Relaxed structures: TaMnIrAl

Films of TaMnIrAl with (110) faces were cut to different thicknesses. Each has the bulk's composition, and bare surfaces. The in-plane lattice was held at the bulk's, and all atoms relaxed.

The (110) surface of TaMnIrAl (F-43m), 4.3 Å film, relaxed in LDA (VASP) (doubtful):
8
Lattice="6.0222 0 0 0 4.2583 0 0 0 15.1292" pbc="T T F"
Al 0.023 2.129 6.403
Ta 3.07 2.129 6.502
Ir 4.599 0 6.582
Mn 1.341 0 6.669
Ir 1.588 2.129 8.547
Mn 4.353 2.129 8.46
Ta 0.059 0 8.628
Al 3.034 0 8.727

The (110) surface of TaMnIrAl (F-43m), 6.4 Å film, relaxed in LDA (VASP) (doubtful):
12
Lattice="6.0222 0 0 0 4.2583 0 0 0 17.2583" pbc="T T F"
Al 0.004 2.129 6.356
Ta 3.027 2.129 6.51
Mn 1.441 0 6.616
Ir 4.557 0 6.6
Ta 0.028 0 8.629
Al 3.022 0 8.629
Ir 1.543 2.129 8.629
Mn 4.446 2.129 8.629
Mn 1.441 0 10.642
Ir 4.557 0 10.659
Ta 3.027 2.129 10.748
Al 0.004 2.129 10.903

The (110) surface of TaMnIrAl (F-43m), 8.5 Å film, relaxed in LDA (VASP) (doubtful):
16
Lattice="6.0222 0 0 0 4.2583 0 0 0 19.3875" pbc="T T F"
Al 0.009 2.129 6.36
Ta 3.026 2.129 6.502
Mn 1.43 0 6.63
Ir 4.569 0 6.593
Ta 0.013 0 8.637
Al 3.018 0 8.615
Ir 1.52 2.129 8.615
Mn 4.483 2.129 8.586
Mn 1.472 0 10.802
Ir 4.531 0 10.772
Al 0.006 2.129 10.772
Ta 3.024 2.129 10.751
Ir 1.558 2.129 12.794
Mn 4.441 2.129 12.757
Ta 0.015 0 12.886
Al 3.02 0 13.028
